Relaxed structures: Ge3Sn

In Ge3Sn, a fraction x of the Sn atoms was replaced by C. Every composition used one cell of 24 atoms with 6 of these sites, and the atoms and the lattice relaxed.

Ge6SnC (Cm), relaxed in PBEsol (GPAW):
{"group": "Cm", "cell": {"a": 6.736, "b": 11.696, "c": 12.727, "beta": 90.71}, "sites": [["C", "2a", 0.0252, 0, 0.6672], ["C", "4b", 0.1517, 0.1646, 0.9065], ["Ge", "2a", 0.0422, 0, 0.8372], ["Ge", "2a", 0.174, 0.5, 0.0994], ["Ge", "2a", 0.1795, 0.5, 0.412], ["Ge", "2a", 0.2396, 0.5, 0.6123], ["Ge", "2a", 0.3302, 0, 0.1441], ["Ge", "2a", 0.3389, 0, 0.3373], ["Ge", "4b", 0.1525, 0.1354, 0.5984], ["Ge", "4b", 0.1592, 0.1625, 0.0662], ["Ge", "4b", 0.1651, 0.16, 0.4086], ["Ge", "4b", 0.3323, 0.3284, 0.3409], ["Ge", "4b", 0.3333, 0.3247, 0.1464], ["Ge", "4b", 0.4538, 0.1989, 0.8641], ["Sn", "2a", 0.1539, 0.5, 0.9002], ["Sn", "4b", 0.0104, 0.3271, 0.664]]}

Ge3C (P3m1), relaxed in PBEsol (GPAW):
{"group": "P3m1", "cell": {"a": 3.603, "c": 12.14}, "sites": [["C", "1a", 0, 0, 0.8892], ["C", "1c", "2/3", "1/3", 0.6765], ["Ge", "1a", 0, 0, 0.0531], ["Ge", "1a", 0, 0, 0.4278], ["Ge", "1a", 0, 0, 0.6305], ["Ge", "1b", "1/3", "2/3", 0.1415], ["Ge", "1b", "1/3", "2/3", 0.34], ["Ge", "1c", "2/3", "1/3", 0.8416]]}
